Orthorhombic HfNiGe2 from first principles

HfNiGe2 was modelled from HfTiGe2 (Pmm2; itself made from TiSi by substitution) by replacing Ti by Ni.

We optimised the atoms and lattice with plane-wave PBE in VASP, keeping the symmetry. We then ran LAK (VASP) on the result.

Computing times, on virtual CPUs of a shared server
Method | k-points | One run
PBE (VASP) | 9×5×7 | 5.1 min on 1 CPU
LAK (VASP) | 9×5×7 | 13 min on 2 CPUs
One run is the wall time to compute the 8-atom cell from scratch, at fixed geometry with those k-points, plus any analysis of its bands, orbitals and charges, which differs between methods.

The cell's proportions changed by 39% as it relaxed. A machine-learned potential finds that this structure, once disturbed, distorts and gains at least 71 meV per atom. The density of states is a broadened average over interpolated bands, and can be 20% or more from the value at the Fermi level itself. The properties listed below are for a state with no moment on Ni.

The crystal is orthorhombic (Pmmn). Its primitive cell in POSCAR format:
HfNiGe2
1.0
4.0429 0 0
0 5.9149 0
0 0 5.3349
Ni Ge Hf
2 4 2
Direct
0.5 0.5 0.58
0 0 0.0215
0 0.7263 0.6298
0 0.2737 0.6298
0.5 0.2263 0.9717
0.5 0.7737 0.9717
0 0.5 0.1652
0.5 0 0.4363

Property | PBE | LAK
Formation energy (eV/atom) | −0.293 | n/a
Volume per atom (Å³) | 15.95 | n/a
Density of states within 0.4 eV of E_F (states/eV per atom) | 0.42 | 0.36

It has no band gap in PBE, and the states at the Fermi level are mainly Hf d and Ni d. The machine-learned potential MACE-MPA-0 has no result, as it relaxes the crystal to another structure.